Computed properties of ZrAuSn (P63mc)

This crystal was modelled from ZrCuSn (Pnma) by replacing Cu by Au, then relaxing it anew from a structure of space group P63mc.

The geometry is from r2SCAN (VASP, 450 eV cutoff) under symmetry constraints. Values from PBEsol (VASP) and the machine-learned potential PET-OMAD-S follow a separate relaxation.

Computing times, on virtual CPUs of a shared Intel Xeon server
Method | k-points | One run
r2SCAN (VASP) | 9×9×5 | not given
r2SCAN (GPAW) | 9×9×5 | 4 min on 6 CPUs
PBEsol (VASP) | 9×9×5 | not given
SCAN+rVV10 (VASP) | 9×9×5 | not given
revTPSS (VASP) | 9×9×5 | not given
HSE06 (VASP) | 5×5×3 | not given
PET-OMAD-S | n/a | under 1 s on 1 CPU
One run is the wall time to compute the 6-atom cell from scratch, at fixed geometry with those k-points, plus any analysis of its bands, orbitals and charges, which differs between methods.

data_ZrAuSn
_symmetry_space_group_name_H-M 'P63mc'
_symmetry_Int_Tables_number 186
_cell_length_a 4.679
_cell_length_b 4.679
_cell_length_c 6.632
_cell_angle_alpha 90
_cell_angle_beta 90
_cell_angle_gamma 120
loop_
_atom_site_label
_atom_site_fract_x
_atom_site_fract_y
_atom_site_fract_z
Au1 0.3333 0.6667 0.1862
Zr1 0 0 0.0051
Sn1 0.6667 0.3333 0.2603

Property | Method and value
Formation energy (eV/atom) | r2SCAN gives −0.491, PBEsol gives −0.526, PET-OMAD-S gives −0.537
Volume per atom (Å³) | r2SCAN gives 20.96, PBEsol gives 20.26, PET-OMAD-S gives 20.22
Bulk modulus (GPa) | PET-OMAD-S gives 111

It has no band gap in r2SCAN.

At 0 K, PET-OMAD-S finds no imaginary vibration in a supercell of 48 atoms.